Relaxed structures: Au14AgAl

One point defect at a time was put into Au14AgAl: Au vacancy (site 1 of 5); Au vacancy (site 3 of 5); Ag-on-Au antisite (site 4 of 5). The perfect cell has 32 atoms. Its lattice was held, and the atoms relaxed.

Au14AgAl (P4/mmm), relaxed in r2SCAN (VASP):
{"group": "P4/mmm", "cell": {"a": 5.812, "c": 8.222}, "sites": [["Ag", "1a", 0, 0, 0], ["Al", "1c", 0.5, 0.5, 0], ["Au", "1b", 0, 0, 0.5], ["Au", "1d", 0.5, 0.5, 0.5], ["Au", "2e", 0, 0.5, 0.5], ["Au", "2f", 0, 0.5, 0], ["Au", "8r", 0.2534, 0.2534, 0.2446]]}

Au14AgAl (P4/mmm), relaxed in PBEsol (VASP):
{"group": "P4/mmm", "cell": {"a": 5.75, "c": 8.146}, "sites": [["Ag", "1a", 0, 0, 0], ["Al", "1c", 0.5, 0.5, 0], ["Au", "1b", 0, 0, 0.5], ["Au", "1d", 0.5, 0.5, 0.5], ["Au", "2e", 0, 0.5, 0.5], ["Au", "2f", 0, 0.5, 0], ["Au", "8r", 0.2527, 0.2527, 0.2454]]}

A neutral Au vacancy (site 1 of 5) in Au14AgAl (P4/mmm), 32-atom cell, relaxed in r2SCAN (VASP):
{"group": "I4/mmm", "cell": {"a": 8.219, "c": 16.444}, "sites": [["Ag", "4e", 0, 0, 0.2505], ["Al", "4d", 0, 0.5, 0.25], ["Au", "2b", 0, 0, 0.5], ["Au", "4c", 0, 0.5, 0], ["Au", "8f", 0.25, 0.25, 0.25], ["Au", "8h", 0.2468, 0.2468, 0], ["Au", "16n", 0, 0.2463, 0.1243], ["Au", "16n", 0, 0.2565, 0.3718]]}

A neutral Au vacancy (site 1 of 5) in Au14AgAl (P4/mmm), 32-atom cell, relaxed in PBEsol (VASP):
{"group": "I4/mmm", "cell": {"a": 8.132, "c": 16.292}, "sites": [["Ag", "4e", 0, 0, 0.2504], ["Al", "4d", 0, 0.5, 0.25], ["Au", "2b", 0, 0, 0.5], ["Au", "4c", 0, 0.5, 0], ["Au", "8f", 0.25, 0.25, 0.25], ["Au", "8h", 0.2458, 0.2458, 0], ["Au", "16n", 0, 0.2469, 0.1245], ["Au", "16n", 0, 0.2547, 0.3728]]}

A neutral Au vacancy (site 3 of 5) in Au14AgAl (P4/mmm), 32-atom cell, relaxed in r2SCAN (VASP):
{"group": "Fmmm", "cell": {"a": 11.623, "b": 11.623, "c": 16.444}, "sites": [["Ag", "8d", 0.25, 0, 0.25], ["Al", "8c", 0, 0.25, 0.25], ["Au", "4b", 0, 0, 0.5], ["Au", "8e", 0.25, 0.25, 0], ["Au", "8f", 0.25, 0.25, 0.25], ["Au", "8g", 0.2439, 0, 0], ["Au", "8h", 0, 0.2415, 0], ["Au", "8i", 0, 0, 0.2499], ["Au", "32p", 0.1224, 0.1244, 0.1263], ["Au", "32p", 0.1228, 0.1274, 0.3733]]}

A neutral Au vacancy (site 3 of 5) in Au14AgAl (P4/mmm), 32-atom cell, relaxed in PBEsol (VASP):
{"group": "Fmmm", "cell": {"a": 11.501, "b": 11.501, "c": 16.292}, "sites": [["Ag", "8d", 0.25, 0, 0.25], ["Al", "8c", 0, 0.25, 0.25], ["Au", "4b", 0, 0, 0.5], ["Au", "8e", 0.25, 0.25, 0], ["Au", "8f", 0.25, 0.25, 0.25], ["Au", "8g", 0.2437, 0, 0], ["Au", "8h", 0, 0.242, 0], ["Au", "8i", 0, 0, 0.2503], ["Au", "32p", 0.1226, 0.1243, 0.1262], ["Au", "32p", 0.1234, 0.1269, 0.374]]}

A neutral Ag-on-Au antisite (site 4 of 5) in Au14AgAl (P4/mmm), 32-atom cell, relaxed in r2SCAN (VASP):
{"group": "Fmmm", "cell": {"a": 11.623, "b": 11.623, "c": 16.444}, "sites": [["Ag", "4a", 0, 0, 0], ["Ag", "8g", 0.2497, 0, 0], ["Al", "8h", 0, 0.2451, 0.5], ["Au", "4b", 0, 0, 0.5], ["Au", "8c", 0, 0.25, 0.25], ["Au", "8d", 0.25, 0, 0.25], ["Au", "8e", 0.25, 0.25, 0], ["Au", "8f", 0.25, 0.25, 0.25], ["Au", "8i", 0, 0, 0.2485], ["Au", "32p", 0.1227, 0.1269, 0.1212], ["Au", "32p", 0.1236, 0.1262, 0.377]]}

A neutral Ag-on-Au antisite (site 4 of 5) in Au14AgAl (P4/mmm), 32-atom cell, relaxed in PBEsol (VASP):
{"group": "Fmmm", "cell": {"a": 11.501, "b": 11.501, "c": 16.292}, "sites": [["Ag", "4a", 0, 0, 0], ["Ag", "8g", 0.2497, 0, 0], ["Al", "8h", 0, 0.2466, 0.5], ["Au", "4b", 0, 0, 0.5], ["Au", "8c", 0, 0.25, 0.25], ["Au", "8d", 0.25, 0, 0.25], ["Au", "8e", 0.25, 0.25, 0], ["Au", "8f", 0.25, 0.25, 0.25], ["Au", "8i", 0, 0, 0.249], ["Au", "32p", 0.1231, 0.1264, 0.1219], ["Au", "32p", 0.1239, 0.1261, 0.3768]]}
